Ag3MnF6 (R-3)

The starting structure is that of Li3CuF6 (R-3), with Cu replaced by Mn, and Li replaced by Ag.

VASP relaxed the atoms and the lattice in PBE+U, with PBE PAW potentials (F, Mn_pv, Ag), a 520 eV cutoff, Gaussian smearing of 0.05 eV, U = 3.9 eV on Mn d and 3×3×3 k-points along the computed cell's own vectors. r2SCAN was run once at that geometry, with no U, from the same starting spins. The spins are collinear and spin–orbit coupling is left out, so no moment has an orbital part. An atom's moment is the part within a sphere round it, so the atoms' moments needn't add up to the cell's. In a test, such moments on V to Ni lay typically 0.2 to 0.4 μB from measured ordered moments. In a test, a search of spin orders like the one below ended with antiparallel spins for three in four known antiferromagnets, and with parallel ones for seven in eight ferromagnets.

Computing times, on virtual CPUs of a shared Intel Xeon server
Method | k-points | Work | Runs | Total CPU time
PBE+U (VASP) | 3×3×3 | 1 cell of 20 atoms, relaxed | 8 | 2.5 h
r2SCAN (VASP) | 3×3×3 | 1 cell of 20 atoms, fixed geometry | 1 | 43 min
A total includes any relaxation, mostly from another method's geometry, and further runs for band edges, spin states, other properties or references, whose cells and meshes can differ.

A machine-learned potential finds that the relaxed structure, once disturbed, distorts and gains about 13 meV per atom or more. In a metal, r2SCAN tends to overstate moments. The PBE+U formation energy is against the pure elements, each relaxed by the same method but with no U on Mn. It includes the fitted corrections of Wang et al. (2021) that the Materials Project uses: −0.462 eV for each F and −1.668 eV for each Mn. In a test on known compounds, such values lay typically 0.05 eV per atom from measured enthalpies, and over 0.18 in one case of ten. It doesn't show whether the crystal is stable against other compounds.

The crystal is trigonal, R-3 (No. 148, hexagonal axes), with a = 9.905 Å, c = 11.207 Å. These and the sites are of the conventional cell, and the computed one has 20 atoms.

Element | Site | Position | Spin moment in PBE+U (μB) | Spin moment in r2SCAN (μB)
F | 18f | 0.1780, 0.1674, 0.0983 | −0.03 | 0.00
F | 18f | 0.0126, 0.1715, 0.3938 | −0.02 | 0.00
Mn | 3a | 0, 0, 0 | 4.28 | 4.05
Mn | 3b | 0, 0, 1/2 | 4.25 | 4.02
Ag | 18f | 0.3886, 0.0918, 0.0403 | −0.09 | −0.06

Property | Method and value
Net spin moment of the 20-atom cell | PBE+U gives 8.00 μB, r2SCAN gives 8.01 μB
Formation energy | PBE+U gives −1.826 eV/atom
Volume | PBE+U gives 15.87 Å³ per atom

In PBE+U the state given has parallel spins, and no gap or one of under 0.1 eV. Its spins started with sizes of 5 μB on Mn. The crystal was first relaxed from a start with parallel spins, and one other pattern of signs was then tried at that geometry. The first state is the one given. The other had antiparallel spins that don't cancel, with a net moment of 0.11 μB for this cell, and lay 56 meV per atom of Mn above it. An order that wasn't tried may lie lower. The relaxation kept the symmetry of the atoms and their starting spins. Any distortions of under 0.02 Å were then averaged out.